Relaxed structures: Ag4InSnSb2

In Ag4InSnSb2, a fraction x of the In atoms was replaced by Ga. Every composition used one cell of 16 atoms with 2 of these sites, and the atoms and the lattice relaxed.

Ag4InSnSb2 (Pmm2), relaxed in PBEsol (VASP):
{"group": "Pmm2", "cell": {"a": 4.154, "b": 4.16, "c": 10.082}, "sites": [["Ag", "1b", 0, 0.5, 0.2784], ["Ag", "1b", 0, 0.5, 0.6941], ["Ag", "1c", 0.5, 0, 0.2754], ["Ag", "1d", 0.5, 0.5, 0.4878], ["In", "1a", 0, 0, 0.973], ["Sb", "1c", 0.5, 0, 0.7317], ["Sb", "1d", 0.5, 0.5, 0.0777], ["Sn", "1a", 0, 0, 0.4819]]}

Ag4InSnSb2 (Pmm2), relaxed in OFR2 (VASP):
{"group": "Pmm2", "cell": {"a": 4.13, "b": 4.185, "c": 10.197}, "sites": [["Ag", "1b", 0, 0.5, 0.2802], ["Ag", "1b", 0, 0.5, 0.6914], ["Ag", "1c", 0.5, 0, 0.276], ["Ag", "1d", 0.5, 0.5, 0.485], ["In", "1a", 0, 0, 0.9726], ["Sb", "1c", 0.5, 0, 0.732], ["Sb", "1d", 0.5, 0.5, 0.0797], ["Sn", "1a", 0, 0, 0.4831]]}

Ag4GaSnSb2 (Pmm2), relaxed in PBEsol (VASP):
{"group": "Pmm2", "cell": {"a": 4.258, "b": 4.283, "c": 8.91}, "sites": [["Ag", "1a", 0, 0, 0.7418], ["Ag", "1c", 0.5, 0, 0.5081], ["Ag", "1d", 0.5, 0.5, 0.2809], ["Ag", "1d", 0.5, 0.5, 0.7419], ["Ga", "1b", 0, 0.5, 0.9886], ["Sb", "1a", 0, 0, 0.2536], ["Sb", "1c", 0.5, 0, 0.9661], ["Sn", "1b", 0, 0.5, 0.519]]}

Ag4GaSnSb2 (Pmm2), relaxed in OFR2 (VASP):
{"group": "Pmm2", "cell": {"a": 4.183, "b": 4.229, "c": 9.347}, "sites": [["Ag", "1b", 0, 0.5, 0.2631], ["Ag", "1b", 0, 0.5, 0.7038], ["Ag", "1c", 0.5, 0, 0.2626], ["Ag", "1d", 0.5, 0.5, 0.487], ["Ga", "1a", 0, 0, 0.005], ["Sb", "1c", 0.5, 0, 0.7518], ["Sb", "1d", 0.5, 0.5, 0.0433], ["Sn", "1a", 0, 0, 0.4833]]}
